Mg2Cd4SSe5 (P1)

This crystal was modelled from Cd6SSe5 (P31m; itself made from CdSe by substitution) by replacing 33.3% of the Cd by Mg in an ordered pattern.

The geometry is from r2SCAN (VASP, 450 eV cutoff). Single-point runs followed with the hybrid HSE06 (VASP). Values from PBEsol (VASP) follow a separate relaxation.

Computing times, on virtual CPUs of a shared Intel Xeon server
Method | k-points | One run
r2SCAN (VASP) | 4×4×4 | 3.1 min on 4 CPUs
PBEsol (VASP) | 4×4×4 | 5.3 min on 1 CPU
HLE17 (VASP) | 4×4×4 | 5.9 min on 2 CPUs
HSE06 (VASP) | 2×2×2 | 2.5 min on 8 CPUs
One run is the wall time to compute the 12-atom cell from scratch, at fixed geometry with those k-points, plus any analysis of its bands, orbitals and charges, which differs between methods.

The formation energy's elemental references include the S8 molecule.

data_Mg2Cd4SSe5
_symmetry_space_group_name_H-M 'P1'
_symmetry_Int_Tables_number 1
_cell_length_a 6.949
_cell_length_b 7.378
_cell_length_c 7.388
_cell_angle_alpha 60.05
_cell_angle_beta 89.96
_cell_angle_gamma 89.92
loop_
_atom_site_label
_atom_site_fract_x
_atom_site_fract_y
_atom_site_fract_z
S1 0.8816 0.9916 0.9995
Se1 0.3661 0.66 0.01
Se2 0.8683 0.3435 0.3235
Se3 0.3796 0.0081 0.3304
Se4 0.8809 0.6676 0.675
Se5 0.3797 0.329 0.6617
Cd1 0.5133 0.9958 0.0006
Mg1 0.996 0.6764 0.0019
Mg2 0.4991 0.3354 0.3311
Cd2 0.9964 0.0028 0.3232
Cd3 0.4978 0.6659 0.6702
Cd4 0.9964 0.3241 0.673

Property | r2SCAN | HSE06 | PBEsol
Band gap (eV) | 1.88 | 2.35 | 1.28
Formation energy (eV/atom) | −1.004 | n/a | −0.792
Volume per atom (Å³) | 27.35 | n/a | 26.90
Bulk modulus (GPa) | 53 | n/a | 52
Harmonic-mean electron mass (m_e) | 0.164 | n/a | 0.125

In r2SCAN the gap is direct; the valence edge is mainly Se p; the conduction edge is mainly Cd s and Se s.

At 0 K, PBEsol finds no imaginary vibration at the zone centre.